Relaxed structures: Cd2ZnTe3

Films of Cd2ZnTe3 with (010) faces were cut to different thicknesses. Each has the bulk's composition, and bare surfaces. Indices refer to the conventional cell of the ordered crystal (Imm2). On the cubic axes of the simpler crystal in which Zn and Cd aren't told apart, (010) is of the type {110}. The in-plane lattice was held at the bulk's, and all atoms relaxed.

The (010) surface of Cd2ZnTe3 (Imm2), 6.7 Å film, relaxed in PBEsol (VASP):
6
Lattice="4.4776 0 0 0 6.3675 0 0 0 17.4154" pbc="T T F"
Te 2.239 1.693 6.363
Cd 0 0.23 6.999
Zn 2.239 2.887 8.708
Te 0 4.41 8.708
Cd 0 0.23 10.416
Te 2.239 1.693 11.053

The (010) surface of Cd2ZnTe3 (Imm2), 13.5 Å film, relaxed in PBEsol (VASP):
12
Lattice="4.4776 0 0 0 6.3675 0 0 0 24.147" pbc="T T F"
Te 2.239 1.739 6.322
Cd 0 0.353 7.117
Zn 2.239 3.059 8.567
Te 0 4.513 8.768
Te 2.239 1.585 10.788
Cd 0 6.262 10.995
Cd 2.239 3.078 13.152
Te 0 4.768 13.359
Te 2.239 1.329 15.379
Zn 0 6.243 15.58
Cd 2.239 3.537 17.03
Te 0 4.922 17.825

The (010) surface of Cd2ZnTe3 (Imm2), 20.2 Å film, relaxed in PBEsol (VASP):
18
Lattice="4.4776 0 0 0 6.3675 0 0 0 30.8785" pbc="T T F"
Te 2.239 1.772 6.324
Cd 0 0.38 7.101
Zn 2.239 3.08 8.578
Te 0 4.538 8.745
Te 2.239 1.627 10.811
Cd 0 6.302 10.949
Cd 2.239 3.106 13.204
Te 0 4.792 13.302
Te 2.239 1.389 15.439
Zn 0 6.318 15.439
Te 0 4.792 17.576
Cd 2.239 3.106 17.674
Cd 0 6.302 19.929
Te 2.239 1.627 20.068
Te 0 4.538 22.133
Zn 2.239 3.08 22.301
Cd 0 0.38 23.777
Te 2.239 1.772 24.554
